Orthorhombic Er10CoGa5 from first principles

The starting structure is Materials Project mp-1225108.

VASP relaxed the atoms and the lattice in PBE, with PBE PAW potentials (Co, Ga_d, Er_3), a 520 eV cutoff, Gaussian smearing of 0.1 eV and 4×4×4 k-points along the computed cell's own vectors. The spins are collinear and spin–orbit coupling is left out, so no moment has an orbital part. An atom's moment is the part within a sphere round it, so the atoms' moments needn't add up to the cell's.

Computing times, on virtual CPUs of a shared server
Method | k-points | Work | Runs | Total CPU time
PBE (VASP) | 4×4×4 | 1 cell of 16 atoms, relaxed | 9 | 5.2 h
A total includes any relaxation, mostly from another method's geometry, and further runs for band edges, spin states, other properties or references, whose cells and meshes can differ.

The 4f electrons of Er are frozen in the core, as in Er³⁺, so no computed moment includes theirs. By Hund's rules the free ion has 9 μB, from spin and orbit together, and a crystal's field can lower that. The PBE formation energy is against the pure elements, each relaxed by the same method, and has no fitted corrections. In a test on known compounds, such values lay typically 0.05 eV per atom from measured enthalpies, and over 0.18 in one case of ten. It doesn't show whether the crystal is stable against other compounds.

The crystal is orthorhombic (Fmm2). Its 16-atom cell in extended XYZ format, in Å:
16
Lattice="0 7.0362 5.3156 5.231 0 5.3156 5.231 7.0362 0" pbc="T T T"
Co 5.231 7.036 1.321
Ga 2.615 3.518 2.688
Ga 7.846 10.554 8.003
Ga 5.231 7.036 9.357
Ga 6.528 7.036 5.34
Ga 3.934 7.036 5.34
Er 5.231 9.086 7.146
Er 5.231 9.057 3.421
Er 1.715 9.075 5.336
Er 8.747 9.075 5.336
Er 5.231 5.015 3.421
Er 5.231 4.987 7.146
Er 8.747 4.997 5.336
Er 1.715 4.997 5.336
Er 7.715 7.036 2.604
Er 2.747 7.036 2.604

Spin moments in μB, without the 4f electrons of Er, in the same order of atoms:
PBE: 0.00 0.00 0.00 0.00 0.00 0.00 0.00 0.00 0.00 0.00 0.00 0.00 0.00 0.00 0.00 0.00

Net spin moment of the 16-atom cell, without the 4f electrons of Er: PBE gives 0.00 μB
Formation energy: PBE gives −0.439 eV/atom
Volume: PBE gives 24.46 Å³ per atom

In PBE the state given has no atom with a moment of 0.1 μB or more, and no gap or one of under 0.1 eV. Its spins started with sizes of 2.5 μB on Co. The crystal was relaxed from a start with parallel spins. No antiparallel start was tried, and one might keep its moments. The relaxation kept the symmetry of the atoms and their starting spins. Any distortions of under 0.02 Å were then averaged out.